BaSn2Te3 (Pmc21)

The starting structure is a calculated one from the Alexandria database (agm003427519).

Our DFT code relaxed the cell in HSE06, with our DFT code's soft PAW datasets, plane waves to 420 eV, Gaussian smearing of 0.02 eV. That geometry also served for r2SCAN+SOC (our DFT code). A copy was also relaxed with r2SCAN (our DFT code) and the machine-learned potential PET-MAD-S 1.6.

Computing times, on virtual CPUs of a shared AMD EPYC server
Method | k-points | One run
HSE06 (our DFT code) | 6×2×3 | 84 s on 4 CPUs
HSE06 (VASP) | 5×2×2 | not given
r2SCAN (our DFT code) | 6×2×3 | 2.2 min on 1 CPU
r2SCAN+SOC (our DFT code) | 6×2×3 | 77 s on 4 CPUs
PET-MAD-S 1.6 | n/a | under 1 s on 1 CPU
One run is the wall time to compute the 12-atom cell from scratch, at fixed geometry with those k-points, plus any analysis of its bands, orbitals and charges, which differs between methods. Semilocal runs correct the energies, forces and stresses of HSE06 (VASP) for a coarse k-mesh, and a single run's time leaves them out.

The crystal is orthorhombic (Pmc21). Its primitive cell in extended XYZ format, in Å:
12
Lattice="4.436 0 0 0 11.9071 0 0 0 8.16" pbc="T T T"
Sn 0 2.21 4.398
Sn 0 9.697 0.318
Sn 2.218 5.892 4.119
Sn 2.218 6.016 0.039
Te 0 4.499 2.611
Te 0 7.408 6.691
Te 2.218 0.83 2.601
Te 2.218 11.077 6.681
Te 2.218 3.565 6.322
Te 2.218 8.342 2.242
Ba 0 1.539 8.132
Ba 0 10.368 4.052

At 0 K, PBEsol in our DFT code finds no imaginary vibration at the zone centre.

Property | HSE06 | r2SCAN | r2SCAN+SOC | PET-MAD-S 1.6
Band gap (eV) | 0.92 | 0.74 | 0.69 | n/a
Formation energy (eV/atom) | −0.808 | −0.829 | n/a | −0.855
Volume per atom (Å³) | 35.92 | 36.30 | n/a | 36.19
Bulk modulus (GPa) | n/a | n/a | n/a | 28
Harmonic-mean electron mass (m_e) | n/a | 0.233 | 0.236 | n/a
Harmonic-mean hole mass (m_e) | n/a | 0.65 | 0.72 | n/a

In HSE06 the gap is nearly direct; the conduction edge is mainly Sn p and Te s.